Crystal record: MgFe3Hg3O8 (C2/m)

The starting structure is that of Mg3Ni3MnO8 (R-3m), with Ni replaced by Fe, Mg replaced by Hg, and Mn replaced by Mg.

Method
VASP relaxed the atoms and the lattice in PBE+U, with PBE PAW potentials (O, Mg, Fe_pv, Hg), a 520 eV cutoff, Gaussian smearing of 0.05 eV, U = 5.3 eV on Fe d and 4×4×4 k-points along the computed cell's own vectors. r2SCAN was run once at that geometry, with no U, from the same starting spins. The spins are collinear and spin–orbit coupling is left out, so no moment has an orbital part. An atom's moment is the part within a sphere round it, so the atoms' moments needn't add up to the cell's. In a test, such moments on V to Ni lay typically 0.2 to 0.4 μB from measured ordered moments. In a test, a search of spin orders like the one below ended with antiparallel spins for three in four known antiferromagnets, and with parallel ones for seven in eight ferromagnets.

Computing times, on virtual CPUs of a shared Intel Xeon server
Method | k-points | Work | Runs | Total CPU time
PBE+U (VASP) | 4×4×4 | 1 cell of 15 atoms, relaxed | 7 | 60 min
r2SCAN (VASP) | 4×4×4 | 1 cell of 15 atoms, fixed geometry | 1 | 28 min
A total includes any relaxation, mostly from another method's geometry, and further runs for band edges, spin states, other properties or references, whose cells and meshes can differ.

A machine-learned potential finds that the relaxed structure, once disturbed, distorts and gains about 59 meV per atom or more. The relaxed crystal lies within 0.1 Å of the higher symmetry R-3m. In a test of crystals so near a higher symmetry, about one in twenty had stopped over 1 meV per atom short of its minimum. In a metal, r2SCAN tends to overstate moments. The PBE+U formation energy is against the pure elements, each relaxed by the same method but with no U on Fe. It includes the fitted corrections of Wang et al. (2021) that the Materials Project uses: −0.687 eV for each O and −2.256 eV for each Fe. In a test on known compounds, such values lay typically 0.05 eV per atom from measured enthalpies, and over 0.18 in one case of ten. It doesn't show whether the crystal is stable against other compounds.

Results
Property | Method and value
Net spin moment of the 15-atom cell | PBE+U gives 4.79 μB, r2SCAN gives 4.72 μB
Formation energy | PBE+U gives −1.210 eV/atom
Volume | PBE+U gives 12.61 Å³ per atom

In PBE+U the state given has antiparallel spins that don't cancel, and no gap or one of under 0.1 eV. Its spins started with sizes of 5 μB on Fe. The crystal was first relaxed from a start with parallel spins, and one other pattern of signs was then tried at that geometry. That lay 6 meV per atom of Fe below the first state, so it was relaxed in its turn and is the one given. The first had parallel spins, with a net moment of 14.34 μB for this cell. So small a difference leaves the true order open. The relaxation kept the symmetry of the atoms and their starting spins. Any distortions of under 0.02 Å were then averaged out. The crystal started in the space group R-3m and ended in C2/m. That change may belong to this one state at 0 K, and need not be seen in a sample.

Structure
The crystal is monoclinic, C2/m (No. 12), with a = 11.078 Å, b = 6.387 Å, c = 6.494 Å, β = 124.6°. These and the sites are of the conventional cell, and the computed one has 15 atoms.

Element | Site | Position | Spin moment in PBE+U (μB) | Spin moment in r2SCAN (μB)
O | 4i | 0.2255, 0, 0.6771 | 0.06 | 0.08
O | 8j | 0.0201, 0.2145, 0.2724 | 0.00 | 0.00
O | 4i | 0.2332, 0, 0.2680 | 0.15 | 0.18
Mg | 2a | 0, 0, 0 | 0.00 | 0.00
Fe | 4f | 1/4, 1/4, 1/2 | 4.22 | 4.02
Fe | 2c | 0, 0, 1/2 | −4.21 | −4.03
Hg | 4e | 1/4, 1/4, 0 | 0.01 | 0.02
Hg | 2b | 0, 1/2, 0 | 0.00 | −0.01